Crystal record: AuAsSe4 (P-1)

This crystal was derived from AuPSe4 (P-1) by replacing P by As.

Method
Our DFT code relaxed the cell in r2SCAN+D3(BJ), with our DFT code's soft PAW datasets, plane waves to 500 eV, Gaussian smearing of 0.02 eV. A copy was also relaxed with the hybrid HSE06+D3(BJ) (our DFT code) and rVV10 (our DFT code).

Computing times, on virtual CPUs of a shared AMD EPYC server
Method | k-points | One run
r2SCAN+D3(BJ) (our DFT code) | 4×3×3 | 2 min on 1 CPU
r2SCAN+D3(BJ) (VASP) | 4×3×3 | not given
rVV10 (our DFT code) | 4×3×3 | 70 s on 1 CPU
TASK (GPAW) | 4×3×3 | not given
PBE0-1/3 (VASP) | 2×2×2 | not given
HSE06+D3(BJ) (our DFT code) | 3×2×2 | 64 s on 2 CPUs
One run is the wall time to compute the 12-atom cell from scratch, at fixed geometry with those k-points, plus any analysis of its bands, orbitals and charges, which differs between methods. Semilocal runs correct the energies, forces and stresses of HSE06+D3(BJ) (our DFT code) for a coarse k-mesh, and a single run's time leaves them out.

HSE06+D3(BJ) (our DFT code): In tests on layered crystals, this functional made a layer's own lattice about 1% too small, and put the layers about 3% too close. The HSE06+D3(BJ) k-mesh is coarse, which can put its gap about 0.05 eV off.

Properties
Property | r2SCAN+D3(BJ) | HSE06+D3(BJ) | rVV10
Band gap (eV) | 1.04 | 1.38 | 0.41
Formation energy (eV/atom) | 0.022 | 0.085 | 0.091
Volume per atom (Å³) | 29.17 | 27.15 | 29.22
Bulk modulus (GPa) | n/a | 20 | 20
Harmonic-mean electron mass (m_e) | n/a | n/a | 0.600
Shear modulus (GPa) | n/a | 10 | 8

In r2SCAN+D3(BJ) the gap is indirect; the valence edge is mainly Se p. PBE0-1/3 typically makes a semiconductor's gap 1.1 eV too wide. The hybrid PBE0-1/3 in the program VASP disagrees on the band gap, giving 2.70 eV.

Stability
At 0 K, r2SCAN+D3(BJ) finds no imaginary vibration at the zone centre. In r2SCAN+D3(BJ) it is unstable against its elements.

Structure
The crystal is triclinic (P-1). Its primitive cell in extended XYZ format, in Å:
12
Lattice="5.981 -0.0987 -0.5586 1.2639 7.3823 -0.1298 -0.3031 1.3747 7.9312" pbc="T T T"
As 1.817 6.297 5.662
As 5.125 2.361 1.581
Se 1.11 2.016 0.967
Se 5.832 6.642 6.276
Se 1.712 6.064 3.353
Se 5.23 2.594 3.889
Se 2.951 8.221 6.403
Se 3.991 0.437 0.84
Se 2.932 4.279 6.044
Se 4.01 4.379 1.199
Au 0 0 0
Au 3.471 4.329 3.621